Relaxed structures: Si2GeO6

In Si2GeO6, one Si atom in 8 was replaced by B or Ga. All runs used one cell of 36 atoms, in which the atoms and the lattice relaxed.

Ga substituting for Si in Si2GeO6 (C2), 1 in 8, spin-polarized, relaxed in PBE:
36
Lattice="2.588 -4.3446 5.5966 -2.5341 4.363 5.5869 -7.7131 -4.37 -0.0441" pbc="T T T"
Ge -3.797 -2.32 1.788
O -4.326 -3.875 2.428
O -1.732 0.528 2.536
O -6.282 -5.567 3.143
O -3.724 -1.149 3.1
Si -5.287 -4.377 3.662
Si -2.692 -0.048 3.735
O -6.229 -3.159 4.156
O -3.576 1.15 4.395
O -1.045 -3.236 4.483
O -4.352 -4.944 4.885
O -1.76 -0.725 4.895
O -6.964 -0.365 4.899
Si -3.785 -6.339 5.52
Ga -6.281 -1.938 5.529
Si -1.153 -2.057 5.607
Si -3.71 2.283 5.563
O -2.299 -6.058 6.144
O -4.596 -1.558 6.138
O 0.327 -1.693 6.196
O -2.245 2.605 6.209
O -4.746 -6.907 6.714
O -4.729 1.751 6.727
O -7.296 -2.733 6.85
O -2.068 -2.588 6.86
Ge -6.328 -6.647 7.431
Ge -3.698 -2.268 7.449
Ge -1.194 1.98 7.472
O -4.41 -3.793 7.994
O -1.849 0.482 8.109
O -6.303 -5.471 8.741
O -3.695 -1.23 8.873
Si -5.337 -4.26 9.268
Si -2.689 -0.055 9.4
O -6.268 -3.057 9.872
O -1.671 -0.668 10.517
